Relaxed structures: Mg3Cd2ZnTe6

In Mg3Cd2ZnTe6, one Te atom in 24 (site 2 of 3) was replaced by As, Sb or Bi. All runs used one cell of 48 atoms, in which the atoms and the lattice relaxed.

Mg3Cd2ZnTe6 (P-4m2), relaxed in PBEsol:
{"group": "P-4m2", "cell": {"a": 4.537, "c": 19.077}, "sites": [["Cd", "2e", 0, 0, 0.1706], ["Mg", "1b", 0.5, 0.5, 0], ["Mg", "2f", 0.5, 0.5, 0.3411], ["Te", "2g", 0, 0.5, 0.2571], ["Te", "2g", 0, 0.5, 0.5742], ["Te", "2g", 0, 0.5, 0.9159], ["Zn", "1d", 0, 0, 0.5]]}

As substituting for Te (site 2 of 3) in Mg3Cd2ZnTe6 (P-4m2), 1 in 24, spin-polarized, relaxed in r2SCAN:
48
Lattice="0 9.0488 0 -9.0733 0 0 4.5366 4.5244 19.3558" pbc="T T T"
Mg -6.799 2.262 0.012
Mg -2.275 2.262 0.012
Mg -6.824 6.787 0.032
Mg -2.249 6.787 0.032
Te -6.834 4.515 1.648
Te -2.239 4.515 1.648
Te -6.834 9.058 1.648
Te -2.239 9.058 1.648
Cd -4.537 4.509 3.303
Cd -4.537 9.064 3.303
Cd 0 4.292 3.416
Cd 0 9.282 3.416
Te 0 6.787 4.927
Te -4.537 2.262 5.011
Te -4.537 6.787 4.987
As 0 2.262 5.073
Mg -6.917 2.262 6.531
Mg -2.156 2.262 6.531
Mg -6.826 6.787 6.578
Mg -2.248 6.787 6.578
Te -6.811 4.516 8.204
Te -2.263 4.516 8.204
Te -6.811 9.057 8.204
Te -2.263 9.057 8.204
Zn -4.537 4.52 9.644
Zn -4.537 9.054 9.644
Zn 0 4.527 9.653
Zn 0 9.046 9.653
Te -4.537 6.787 11.103
Te 0 6.787 11.115
Te -4.537 11.311 11.108
Te 0 11.311 11.111
Mg -2.27 6.787 12.738
Mg 2.27 6.787 12.738
Mg -2.268 11.311 12.737
Mg 2.268 11.311 12.737
Te -2.266 4.523 14.363
Te 2.266 4.523 14.363
Te -2.266 9.05 14.363
Te 2.266 9.05 14.363
Cd -4.537 4.527 16.05
Cd 0 4.512 16.061
Cd -4.537 9.046 16.05
Cd 0 9.061 16.061
Te 0 6.787 17.743
Te -4.537 11.311 17.746
Te -4.537 6.787 17.75
Te 0 11.311 17.781

As substituting for Te (site 2 of 3) in Mg3Cd2ZnTe6 (P-4m2), 1 in 24, spin-polarized, relaxed in PBEsol (doubtful):
48
Lattice="0 8.9772 0 -9.0405 0 0 4.5202 4.4886 19.1728" pbc="T T T"
Mg -6.771 2.244 0.013
Mg -2.269 2.244 0.013
Mg -6.798 6.733 0.033
Mg -2.242 6.733 0.033
Te -6.813 4.479 1.654
Te -2.228 4.479 1.654
Te -6.813 8.986 1.654
Te -2.228 8.986 1.654
Cd -4.52 4.471 3.267
Cd -4.52 8.995 3.267
Cd 0 4.254 3.386
Cd 0 9.212 3.386
Te -4.52 6.733 4.926
Te 0 6.733 4.86
Te -4.52 2.244 4.954
As 0 2.244 5.033
Mg -6.887 2.244 6.441
Mg -2.153 2.244 6.441
Mg -6.804 6.733 6.508
Mg -2.237 6.733 6.508
Te -6.783 4.477 8.137
Te -2.257 4.477 8.137
Te -6.783 8.989 8.137
Te -2.257 8.989 8.137
Zn -4.52 4.485 9.549
Zn -4.52 8.981 9.549
Zn 0 4.49 9.553
Zn 0 8.976 9.553
Te -4.52 6.733 10.991
Te 0 6.733 10.997
Te -4.52 11.221 10.995
Te 0 11.221 10.996
Mg -2.26 6.733 12.618
Mg 2.26 6.733 12.618
Mg -2.26 11.221 12.616
Mg 2.26 11.221 12.616
Te -2.258 4.487 14.247
Te 2.258 4.487 14.247
Te -2.258 8.979 14.247
Te 2.258 8.979 14.247
Cd -4.52 4.493 15.9
Cd 0 4.476 15.909
Cd -4.52 8.973 15.9
Cd 0 8.99 15.909
Te -4.52 6.733 17.577
Te 0 6.733 17.564
Te -4.52 11.221 17.569
Te 0 11.221 17.604

Sb substituting for Te (site 2 of 3) in Mg3Cd2ZnTe6 (P-4m2), 1 in 24, spin-polarized, relaxed in r2SCAN:
48
Lattice="0 9.0802 0 -9.084 0 0 4.542 4.5401 19.4503" pbc="T T T"
Te -6.806 4.545 1.602
Te -2.278 4.545 1.602
Te -6.806 9.075 1.602
Te -2.278 9.075 1.602
Cd 0 4.44 3.297
Cd -4.542 4.544 3.306
Cd -4.542 9.076 3.306
Cd 0 9.18 3.297
Te -4.542 2.27 5.012
Te -4.542 6.81 5.01
Te 0 6.81 4.958
Sb 0 2.27 5.052
Mg -6.827 6.81 6.614
Mg -2.257 6.81 6.614
Mg -6.801 2.27 6.712
Mg -2.283 2.27 6.712
Te -6.806 4.566 8.293
Te -2.278 4.566 8.293
Te -6.806 9.054 8.293
Te -2.278 9.054 8.293
Zn 0 4.547 9.735
Zn 0 9.073 9.735
Zn -4.542 4.559 9.751
Zn -4.542 9.061 9.751
Te -4.542 6.81 11.216
Te 0 6.81 11.194
Te -4.542 11.35 11.176
Te 0 11.35 11.176
Mg -2.265 6.81 12.83
Mg 2.265 6.81 12.83
Mg -2.272 11.35 12.809
Mg 2.272 11.35 12.809
Te -2.273 4.535 14.434
Te 2.273 4.535 14.434
Te -2.273 9.085 14.434
Te 2.273 9.085 14.434
Cd -4.542 4.543 16.129
Cd 0 4.537 16.12
Cd -4.542 9.077 16.129
Cd 0 9.083 16.12
Te -4.542 6.81 17.826
Te 0 6.81 17.806
Te -4.542 11.35 17.818
Te 0 11.35 17.81
Mg -2.261 6.81 19.437
Mg 2.261 6.81 19.437
Mg -2.268 11.35 19.429
Mg 2.268 11.35 19.429

Sb substituting for Te (site 2 of 3) in Mg3Cd2ZnTe6 (P-4m2), 1 in 24, spin-polarized, relaxed in PBEsol:
48
Lattice="0 9.0246 0 -9.0293 0 0 4.5146 4.5123 19.2818" pbc="T T T"
Te -6.766 4.518 1.604
Te -2.263 4.518 1.604
Te -6.766 9.019 1.604
Te -2.263 9.019 1.604
Cd 0 4.412 3.271
Cd -4.515 4.516 3.278
Cd -4.515 9.021 3.278
Cd 0 9.125 3.271
Te -4.515 2.256 4.948
Te 0 6.768 4.891
Sb 0 2.256 5.001
Te -4.515 6.768 4.952
Mg -6.79 6.768 6.549
Mg -2.239 6.768 6.549
Mg -6.76 2.256 6.645
Mg -2.269 2.256 6.645
Te -6.764 4.539 8.229
Te -2.265 4.539 8.229
Te -6.764 8.998 8.229
Te -2.265 8.998 8.229
Zn 0 4.519 9.646
Zn 0 9.018 9.646
Zn -4.515 4.533 9.667
Zn -4.515 9.004 9.667
Te -4.515 6.768 11.113
Te 0 6.768 11.085
Te -4.515 11.281 11.067
Te 0 11.281 11.067
Mg -2.249 6.768 12.723
Mg 2.249 6.768 12.723
Mg -2.259 11.281 12.7
Mg 2.259 11.281 12.7
Te -2.259 4.506 14.326
Te 2.259 4.506 14.326
Te -2.259 9.031 14.326
Te 2.259 9.031 14.326
Cd -4.515 4.516 15.992
Cd 0 4.51 15.982
Cd -4.515 9.021 15.992
Cd 0 9.027 15.982
Te 0 6.768 17.639
Te 0 11.281 17.643
Te -4.515 6.768 17.662
Te -4.515 11.281 17.651
Mg -2.246 6.768 19.271
Mg 2.246 6.768 19.271
Mg -2.254 11.281 19.26
Mg 2.254 11.281 19.26

Bi substituting for Te (site 2 of 3) in Mg3Cd2ZnTe6 (P-4m2), 1 in 24, spin-polarized, relaxed in r2SCAN:
48
Lattice="0 9.087 0 -9.094 0 0 4.547 4.5435 19.4752" pbc="T T T"
Te -6.802 4.552 1.587
Te -2.292 4.552 1.587
Te -6.802 9.079 1.587
Te -2.292 9.079 1.587
Cd 0 4.481 3.259
Cd -4.547 4.553 3.306
Cd -4.547 9.077 3.306
Cd 0 9.149 3.259
Te -4.547 2.272 5.012
Te -4.547 6.815 5.017
Te 0 6.815 4.964
Bi 0 2.272 5.078
Mg -6.835 6.815 6.62
Mg -2.259 6.815 6.62
Mg -6.755 2.272 6.765
Mg -2.339 2.272 6.765
Te -6.809 4.581 8.318
Te -2.285 4.581 8.318
Te -6.809 9.05 8.318
Te -2.285 9.05 8.318
Zn -4.547 4.572 9.781
Zn 0 4.551 9.755
Zn -4.547 9.059 9.781
Zn 0 9.08 9.755
Te 0 6.815 11.215
Te -4.547 11.359 11.194
Te 0 11.359 11.193
Te -4.547 6.815 11.251
Mg -2.275 11.359 12.826
Mg 2.275 11.359 12.826
Mg -2.264 6.815 12.854
Mg 2.264 6.815 12.854
Te -2.277 4.537 14.452
Te 2.277 4.537 14.452
Te -2.277 9.094 14.452
Te 2.277 9.094 14.452
Cd -4.547 4.546 16.149
Cd 0 4.543 16.134
Cd -4.547 9.085 16.149
Cd 0 9.087 16.134
Te -4.547 6.815 17.845
Te 0 6.815 17.82
Te -4.547 11.359 17.838
Te 0 11.359 17.816
Mg -2.263 11.359 19.438
Mg 2.263 11.359 19.438
Mg -2.261 6.815 19.453
Mg 2.261 6.815 19.453

Bi substituting for Te (site 2 of 3) in Mg3Cd2ZnTe6 (P-4m2), 1 in 24, spin-polarized, relaxed in PBEsol:
48
Lattice="0 9.0311 0 -9.0394 0 0 4.5197 4.5155 19.3087" pbc="T T T"
Te -6.761 4.525 1.588
Te -2.278 4.525 1.588
Te -6.761 9.022 1.588
Te -2.278 9.022 1.588
Cd 0 4.452 3.231
Cd 0 9.095 3.231
Cd -4.52 4.527 3.277
Cd -4.52 9.02 3.277
Te -4.52 2.258 4.946
Te 0 6.773 4.897
Bi 0 2.258 5.031
Te -4.52 6.773 4.959
Mg -6.798 6.773 6.556
Mg -2.241 6.773 6.556
Mg -6.712 2.258 6.702
Mg -2.328 2.258 6.702
Te -6.767 4.555 8.257
Te -2.272 4.555 8.257
Te -6.767 8.992 8.257
Te -2.272 8.992 8.257
Zn -4.52 4.546 9.699
Zn 0 4.522 9.668
Zn -4.52 9 9.699
Zn 0 9.025 9.668
Te 0 6.773 11.107
Te -4.52 11.289 11.085
Te 0 11.289 11.086
Te -4.52 6.773 11.152
Mg -2.262 11.289 12.718
Mg 2.262 11.289 12.718
Mg -2.247 6.773 12.75
Mg 2.247 6.773 12.75
Te -2.264 4.508 14.346
Te 2.264 4.508 14.346
Te -2.264 9.039 14.346
Te 2.264 9.039 14.346
Cd -4.52 4.518 16.014
Cd 0 4.515 15.997
Cd -4.52 9.028 16.014
Cd 0 9.032 15.997
Te -4.52 6.773 17.682
Te 0 6.773 17.655
Te -4.52 11.289 17.673
Te 0 11.289 17.65
Mg -2.247 6.773 19.288
Mg 2.247 6.773 19.288
Mg -2.248 11.289 19.27
Mg 2.248 11.289 19.27
